Relaxed structures: HgMn

A uniaxial stress strained HgMn along [001]. Positive strain is tensile. The atoms and the rest of the lattice relaxed, so that the only stress is the imposed one.

HgMn (Pm-3m), -1% uniaxial strain along [001], spin-polarized, relaxed in PBEsol (GPAW):
{"group": "P4/mmm", "cell": {"a": 3.25, "c": 3.201}, "sites": [["Hg", "1d", 0.5, 0.5, 0.5], ["Mn", "1a", 0, 0, 0]]}

HgMn (Pm-3m), -0.5% uniaxial strain along [001], spin-polarized, relaxed in PBEsol (GPAW):
{"group": "P4/mmm", "cell": {"a": 3.242, "c": 3.217}, "sites": [["Hg", "1d", 0.5, 0.5, 0.5], ["Mn", "1a", 0, 0, 0]]}

HgMn (Pm-3m), +0.5% uniaxial strain along [001], spin-polarized, relaxed in PBEsol (GPAW):
{"group": "P4/mmm", "cell": {"a": 3.225, "c": 3.249}, "sites": [["Hg", "1d", 0.5, 0.5, 0.5], ["Mn", "1a", 0, 0, 0]]}

HgMn (Pm-3m), +1% uniaxial strain along [001], spin-polarized, relaxed in PBEsol (GPAW):
{"group": "P4/mmm", "cell": {"a": 3.217, "c": 3.266}, "sites": [["Hg", "1d", 0.5, 0.5, 0.5], ["Mn", "1a", 0, 0, 0]]}

HgMn (Pm-3m), +1% uniaxial strain along [001], other dimensions held, spin-polarized, relaxed in PBEsol (GPAW):
{"group": "P4/mmm", "cell": {"a": 3.233, "c": 3.266}, "sites": [["Hg", "1d", 0.5, 0.5, 0.5], ["Mn", "1a", 0, 0, 0]]}
